Relaxed structures: TaW3Se5Te3

One point defect at a time was put into TaW3Se5Te3: Te vacancy (next to 3 W); Ta-on-W antisite (next to 3 Se and 3 Te). The perfect cell has 24 atoms. Its lattice was held, and the atoms relaxed.

TaW3Se5Te3 (Pm), relaxed in r2SCAN+rVV10:
{"group": "Pm", "cell": {"a": 5.928, "b": 3.427, "c": 13.533, "beta": 90.16}, "sites": [["Se", "1a", 0.1653, 0, 0.3799], ["Se", "1a", 0.8321, 0, 0.6176], ["Se", "1b", 0.3348, 0.5, 0.6106], ["Se", "1b", 0.665, 0.5, 0.142], ["Se", "1b", 0.6678, 0.5, 0.3838], ["Ta", "1a", 0.1811, 0, 0.7331], ["Te", "1a", 0.1638, 0, 0.1265], ["Te", "1a", 0.8323, 0, 0.8697], ["Te", "1b", 0.3382, 0.5, 0.8775], ["W", "1a", 0.8264, 0, 0.2627], ["W", "1b", 0.338, 0.5, 0.2628], ["W", "1b", 0.6554, 0.5, 0.7339]]}

TaW3Se5Te3 (Pm), relaxed in rVV10:
{"group": "Pm", "cell": {"a": 6.019, "b": 3.48, "c": 13.59, "beta": 90.22}, "sites": [["Se", "1a", 0.1652, 0, 0.3813], ["Se", "1a", 0.8321, 0, 0.6161], ["Se", "1b", 0.3344, 0.5, 0.6091], ["Se", "1b", 0.6645, 0.5, 0.1399], ["Se", "1b", 0.6677, 0.5, 0.3853], ["Ta", "1a", 0.1809, 0, 0.7335], ["Te", "1a", 0.1634, 0, 0.1243], ["Te", "1a", 0.833, 0, 0.8719], ["Te", "1b", 0.3388, 0.5, 0.8796], ["W", "1a", 0.8259, 0, 0.2624], ["W", "1b", 0.3379, 0.5, 0.2625], ["W", "1b", 0.6561, 0.5, 0.7341]]}

A neutral Te vacancy (next to 3 W) in TaW3Se5Te3 (Pm), 24-atom cell, relaxed in r2SCAN+rVV10:
23
Lattice="-5.9282 3.4272 0.0086 5.9282 3.4272 -0.0086 0.0191 3.4272 -13.5327" pbc="T T T"
Te 0.981 6.854 -11.834
Se -1.969 5.153 -11.62
Se -1.969 8.556 -11.62
W -0.921 3.427 -10
W 1.964 5.037 -10.007
W -3.964 5.245 -9.999
W -1.016 6.854 -9.992
Se -1.991 5.102 -8.387
Se 3.937 5.18 -8.395
Se 1.031 6.854 -8.447
Se 0.979 3.427 -8.343
Se 1.998 5.144 -5.251
Se -3.93 5.138 -5.242
Se -0.98 6.854 -5.179
Se -0.991 3.427 -5.132
Ta 1.098 3.427 -3.592
W 3.9 5.097 -3.583
W -2.028 5.185 -3.575
Ta 1.062 6.854 -3.595
Te -0.99 3.427 -1.762
Te 4.95 3.427 -1.718
Te 2.011 1.711 -1.639
Te 2.011 5.143 -1.639

A neutral Te vacancy (next to 3 W) in TaW3Se5Te3 (Pm), 24-atom cell, relaxed in rVV10:
23
Lattice="-6.0189 3.4802 0.0115 6.0189 3.4802 -0.0115 0.0258 3.4802 -13.59" pbc="T T T"
Te 1.006 6.96 -11.913
Se -1.99 5.231 -11.702
Se -1.99 8.69 -11.702
W -0.91 3.48 -10.054
W 1.996 5.097 -10.062
W -4.023 5.344 -10.051
W -1.025 6.96 -10.044
Se 1.057 6.96 -8.477
Se -2.012 5.18 -8.412
Se 4.006 5.261 -8.424
Se 1.002 3.48 -8.346
Se -3.995 5.218 -5.283
Se 2.024 5.223 -5.295
Se -1.005 3.48 -5.17
Se -0.998 6.96 -5.214
Ta 1.116 3.48 -3.599
W 3.954 5.184 -3.594
W -2.065 5.257 -3.583
Ta 1.078 6.96 -3.604
Te -1.004 3.48 -1.736
Te 5.025 3.48 -1.699
Te 2.039 1.735 -1.612
Te 2.039 5.226 -1.612

A neutral Ta-on-W antisite (next to 3 Se and 3 Te) in TaW3Se5Te3 (Pm), 24-atom cell, relaxed in r2SCAN+rVV10:
24
Lattice="-5.9282 3.4272 0.0086 5.9282 3.4272 -0.0086 0.0191 3.4272 -13.5327" pbc="T T T"
Te -4.934 6.857 -11.817
Te 0.994 6.852 -11.826
Se -1.966 5.141 -11.611
Se -1.966 8.568 -11.611
W -1.011 3.428 -9.98
W -3.907 5.141 -9.974
W 2.022 5.141 -9.98
W -1.011 6.854 -9.98
Se 0.995 3.426 -8.396
Se 0.995 6.856 -8.396
Se -1.954 5.141 -8.338
Se 3.977 5.141 -8.348
Se 1.979 5.141 -5.348
Se -0.981 3.427 -5.193
Se -3.948 5.141 -5.183
Se -0.981 6.855 -5.193
Ta 1.045 3.521 -3.613
W -1.964 5.141 -3.597
Ta 3.856 5.141 -3.625
Ta 1.045 6.761 -3.613
Te 2.001 1.714 -1.736
Te -0.989 3.438 -1.724
Te 4.94 3.417 -1.733
Te 1.993 5.141 -1.577

A neutral Ta-on-W antisite (next to 3 Se and 3 Te) in TaW3Se5Te3 (Pm), 24-atom cell, relaxed in rVV10:
24
Lattice="-6.0189 3.4802 0.0115 6.0189 3.4802 -0.0115 0.0258 3.4802 -13.59" pbc="T T T"
Te -5.006 6.963 -11.891
Te 1.013 6.958 -11.903
Se -1.992 5.22 -11.686
Se -1.992 8.701 -11.687
W -1.023 3.481 -10.025
W -3.961 5.22 -10.016
W 2.059 5.22 -10.025
W -1.023 6.96 -10.025
Se 1.015 3.479 -8.412
Se -1.979 5.22 -8.351
Se 4.043 5.22 -8.364
Se 1.015 6.962 -8.412
Se 2.009 5.22 -5.391
Se -0.994 3.48 -5.236
Se -4.01 5.22 -5.228
Se -0.994 6.961 -5.236
Ta 1.064 3.57 -3.625
W -1.997 5.22 -3.607
Ta 3.92 5.22 -3.641
Ta 1.064 6.871 -3.625
Te 2.033 1.74 -1.713
Te -1.001 3.49 -1.705
Te 5.018 3.471 -1.716
Te 2.029 5.22 -1.559
